Relaxed structures: CaMgAg3AuIn2

The Ag and Au atoms of CaMgAg3AuIn2 were arranged in different patterns on the sites that they share. All patterns used one cell of 16 atoms with 8 of these sites, and the atoms and the lattice relaxed.

CaMgAg3AuIn2 (Cm), relaxed in PBEsol (VASP):
{"group": "Cm", "cell": {"a": 8.45, "b": 4.698, "c": 8.594, "beta": 113.27}, "sites": [["Ag", "2a", 0.1053, 0.5, 0.8429], ["Ag", "2a", 0.3658, 0.5, 0.6169], ["Ag", "2a", 0.3903, 0, 0.1438], ["Au", "2a", 0.1368, 0, 0.3941], ["Ca", "2a", 0.0029, 0, 0.0055], ["In", "2a", 0.2427, 0, 0.7561], ["In", "2a", 0.2583, 0.5, 0.248], ["Mg", "2a", 0.498, 0, 0.4928]]}

CaMgAg3AuIn2 (R3m), R3m order with 17% unlike pairs, relaxed in PBEsol (VASP):
{"group": "R3m", "cell": {"a": 4.767, "c": 48.21}, "sites": [["Ag", "3a", 0, 0, 0.065], ["Ag", "3a", 0, 0, 0.1995], ["Ag", "3a", 0, 0, 0.4368], ["Ag", "3a", 0, 0, 0.5662], ["Ag", "3a", 0, 0, 0.6933], ["Ag", "3a", 0, 0, 0.807], ["Au", "3a", 0, 0, 0.3145], ["Au", "3a", 0, 0, 0.9333], ["Ca", "3a", 0, 0, 0.5017], ["Ca", "3a", 0, 0, 0.9995], ["In", "3a", 0, 0, 0.1263], ["In", "3a", 0, 0, 0.3764], ["In", "3a", 0, 0, 0.6266], ["In", "3a", 0, 0, 0.8744], ["Mg", "3a", 0, 0, 0.2572], ["Mg", "3a", 0, 0, 0.7502]]}
